Relaxed structures: CaNi3Al2

In CaNi3Al2, one Ca atom in 6 was replaced by Sr, Zr or Ba. All runs used one cell of 36 atoms, in which the atoms and the lattice relaxed.

CaNi3Al2 (P6/mmm), relaxed in PBEsol:
{"group": "P6/mmm", "cell": {"a": 5.205, "c": 3.761}, "sites": [["Al", "2c", "1/3", "2/3", 0], ["Ca", "1a", 0, 0, 0], ["Ni", "3g", 0, 0.5, 0.5]]}

CaNi3Al2 (P6/mmm), relaxed in r2SCAN+rVV10:
{"group": "P6/mmm", "cell": {"a": 5.223, "c": 3.747}, "sites": [["Al", "2c", "1/3", "2/3", 0], ["Ca", "1a", 0, 0, 0], ["Ni", "3g", 0, 0.5, 0.5]]}

CaNi3Al2 (P6/mmm), relaxed in HSE06:
{"group": "P6/mmm", "cell": {"a": 5.296, "c": 3.706}, "sites": [["Al", "2c", "1/3", "2/3", 0], ["Ca", "1a", 0, 0, 0], ["Ni", "3g", 0, 0.5, 0.5]]}

CaNi3Al2 (P6/mmm), relaxed in HISS:
{"group": "P6/mmm", "cell": {"a": 5.299, "c": 3.669}, "sites": [["Al", "2c", "1/3", "2/3", 0], ["Ca", "1a", 0, 0, 0], ["Ni", "3g", 0, 0.5, 0.5]]}

Sr substituting for Ca in CaNi3Al2 (P6/mmm), 1 in 6, relaxed in r2SCAN:
{"group": "R-3m", "cell": {"a": 9.123, "c": 22.517}, "sites": [["Al", "18f", 0, 0.3381, 0], ["Al", "18g", 0, 0.3341, 0.5], ["Ca", "3b", 0, 0, 0.5], ["Ca", "6c", 0, 0, 0.1683], ["Ca", "6c", 0, 0, 0.3343], ["Ni", "18h", 0.0007, 0.5004, 0.9159], ["Ni", "18h", 0.0037, 0.5019, 0.25], ["Ni", "18h", 0.0045, 0.5022, 0.4165], ["Sr", "3a", 0, 0, 0]]}

Sr substituting for Ca in CaNi3Al2 (P6/mmm), 1 in 6, relaxed in PBEsol:
{"group": "R-3m", "cell": {"a": 9.054, "c": 22.567}, "sites": [["Al", "18f", 0, 0.3375, 0], ["Al", "18g", 0, 0.3339, 0.5], ["Ca", "3b", 0, 0, 0.5], ["Ca", "6c", 0, 0, 0.1683], ["Ca", "6c", 0, 0, 0.3343], ["Ni", "18h", 0.0007, 0.5003, 0.916], ["Ni", "18h", 0.0035, 0.5017, 0.25], ["Ni", "18h", 0.0042, 0.5021, 0.4165], ["Sr", "3a", 0, 0, 0]]}

Sr substituting for Ca in CaNi3Al2 (P6/mmm), 1 in 6, relaxed in r2SCAN+rVV10:
{"group": "R-3m", "cell": {"a": 9.089, "c": 22.48}, "sites": [["Al", "18f", 0, 0.338, 0], ["Al", "18g", 0, 0.3341, 0.5], ["Ca", "3b", 0, 0, 0.5], ["Ca", "6c", 0, 0, 0.1682], ["Ca", "6c", 0, 0, 0.3342], ["Ni", "18h", 0.0007, 0.5004, 0.9159], ["Ni", "18h", 0.0036, 0.5018, 0.25], ["Ni", "18h", 0.0044, 0.5022, 0.4165], ["Sr", "3a", 0, 0, 0]]}

Sr substituting for Ca in CaNi3Al2 (P6/mmm), 1 in 6, relaxed in HSE06:
{"group": "R-3m", "cell": {"a": 9.216, "c": 22.237}, "sites": [["Al", "18f", 0, 0.3379, 0], ["Al", "18g", 0, 0.3342, 0.5], ["Ca", "3b", 0, 0, 0.5], ["Ca", "6c", 0, 0, 0.1688], ["Ca", "6c", 0, 0, 0.3345], ["Ni", "18h", 0.0006, 0.5003, 0.9159], ["Ni", "18h", 0.0032, 0.5016, 0.25], ["Ni", "18h", 0.004, 0.502, 0.4164], ["Sr", "3a", 0, 0, 0]]}

Zr substituting for Ca in CaNi3Al2 (P6/mmm), 1 in 6, relaxed in r2SCAN:
{"group": "R-3m", "cell": {"a": 9.003, "c": 22.57}, "sites": [["Al", "18f", 0, 0.3296, 0], ["Al", "18g", 0, 0.3324, 0.5], ["Ca", "3b", 0, 0, 0.5], ["Ca", "6c", 0, 0, 0.1699], ["Ca", "6c", 0, 0, 0.3346], ["Ni", "18h", 0.001, 0.5005, 0.0826], ["Ni", "18h", 0.0104, 0.5052, 0.7497], ["Ni", "18h", 0.0119, 0.5059, 0.5836], ["Zr", "3a", 0, 0, 0]]}

Zr substituting for Ca in CaNi3Al2 (P6/mmm), 1 in 6, relaxed in PBEsol:
{"group": "R-3m", "cell": {"a": 8.947, "c": 22.594}, "sites": [["Al", "18f", 0, 0.3302, 0], ["Al", "18g", 0, 0.3326, 0.5], ["Ca", "3b", 0, 0, 0.5], ["Ca", "6c", 0, 0, 0.1703], ["Ca", "6c", 0, 0, 0.3349], ["Ni", "18h", 0.001, 0.5005, 0.0828], ["Ni", "18h", 0.0105, 0.5052, 0.7496], ["Ni", "18h", 0.0119, 0.506, 0.5836], ["Zr", "3a", 0, 0, 0]]}

Zr substituting for Ca in CaNi3Al2 (P6/mmm), 1 in 6, relaxed in r2SCAN+rVV10:
{"group": "R-3m", "cell": {"a": 8.971, "c": 22.534}, "sites": [["Al", "18f", 0, 0.3299, 0], ["Al", "18g", 0, 0.3325, 0.5], ["Ca", "3b", 0, 0, 0.5], ["Ca", "6c", 0, 0, 0.1701], ["Ca", "6c", 0, 0, 0.3347], ["Ni", "18h", 0.001, 0.5005, 0.0827], ["Ni", "18h", 0.0103, 0.5051, 0.7497], ["Ni", "18h", 0.0116, 0.5058, 0.5836], ["Zr", "3a", 0, 0, 0]]}

Zr substituting for Ca in CaNi3Al2 (P6/mmm), 1 in 6, relaxed in HSE06:
{"group": "R-3m", "cell": {"a": 9.088, "c": 22.3}, "sites": [["Al", "18f", 0, 0.3286, 0], ["Al", "18g", 0, 0.3322, 0.5], ["Ca", "3b", 0, 0, 0.5], ["Ca", "6c", 0, 0, 0.1684], ["Ca", "6c", 0, 0, 0.3339], ["Ni", "18h", 0.001, 0.5005, 0.0824], ["Ni", "18h", 0.0105, 0.5052, 0.7498], ["Ni", "18h", 0.0118, 0.5059, 0.5834], ["Zr", "3a", 0, 0, 0]]}

Ba substituting for Ca in CaNi3Al2 (P6/mmm), 1 in 6, relaxed in r2SCAN:
{"group": "R-3m", "cell": {"a": 9.164, "c": 22.538}, "sites": [["Al", "18f", 0, 0.3424, 0], ["Al", "18g", 0, 0.3349, 0.5], ["Ba", "3a", 0, 0, 0], ["Ca", "3b", 0, 0, 0.5], ["Ca", "6c", 0, 0, 0.1702], ["Ca", "6c", 0, 0, 0.3353], ["Ni", "18h", 0.0016, 0.5008, 0.9152], ["Ni", "18h", 0.0078, 0.5039, 0.25], ["Ni", "18h", 0.0094, 0.5047, 0.4163]]}

Ba substituting for Ca in CaNi3Al2 (P6/mmm), 1 in 6, relaxed in PBEsol:
{"group": "R-3m", "cell": {"a": 9.09, "c": 22.58}, "sites": [["Al", "18f", 0, 0.3412, 0], ["Al", "18g", 0, 0.3346, 0.5], ["Ba", "3a", 0, 0, 0], ["Ca", "3b", 0, 0, 0.5], ["Ca", "6c", 0, 0, 0.1703], ["Ca", "6c", 0, 0, 0.3354], ["Ni", "18h", 0.0015, 0.5008, 0.9155], ["Ni", "18h", 0.007, 0.5035, 0.25], ["Ni", "18h", 0.0085, 0.5042, 0.4164]]}

Ba substituting for Ca in CaNi3Al2 (P6/mmm), 1 in 6, relaxed in r2SCAN+rVV10:
{"group": "R-3m", "cell": {"a": 9.129, "c": 22.498}, "sites": [["Al", "18f", 0, 0.3422, 0], ["Al", "18g", 0, 0.3348, 0.5], ["Ba", "3a", 0, 0, 0], ["Ca", "3b", 0, 0, 0.5], ["Ca", "6c", 0, 0, 0.17], ["Ca", "6c", 0, 0, 0.3353], ["Ni", "18h", 0.0016, 0.5008, 0.9153], ["Ni", "18h", 0.0075, 0.5038, 0.25], ["Ni", "18h", 0.0091, 0.5046, 0.4163]]}

Ba substituting for Ca in CaNi3Al2 (P6/mmm), 1 in 6, relaxed in HSE06:
{"group": "R-3m", "cell": {"a": 9.251, "c": 22.271}, "sites": [["Al", "18f", 0, 0.3421, 0], ["Al", "18g", 0, 0.335, 0.5], ["Ba", "3a", 0, 0, 0], ["Ca", "3b", 0, 0, 0.5], ["Ca", "6c", 0, 0, 0.1715], ["Ca", "6c", 0, 0, 0.3359], ["Ni", "18h", 0.0014, 0.5007, 0.9152], ["Ni", "18h", 0.0064, 0.5032, 0.25], ["Ni", "18h", 0.008, 0.504, 0.4162]]}

Ba substituting for Ca in CaNi3Al2 (P6/mmm), 1 in 6, relaxed in HISS:
{"group": "R-3m", "cell": {"a": 9.252, "c": 22.071}, "sites": [["Al", "18f", 0, 0.3424, 0], ["Al", "18g", 0, 0.3352, 0.5], ["Ba", "3a", 0, 0, 0], ["Ca", "3b", 0, 0, 0.5], ["Ca", "6c", 0, 0, 0.1718], ["Ca", "6c", 0, 0, 0.336], ["Ni", "18h", 0.0012, 0.5006, 0.915], ["Ni", "18h", 0.0062, 0.5031, 0.25], ["Ni", "18h", 0.0076, 0.5038, 0.4161]]}
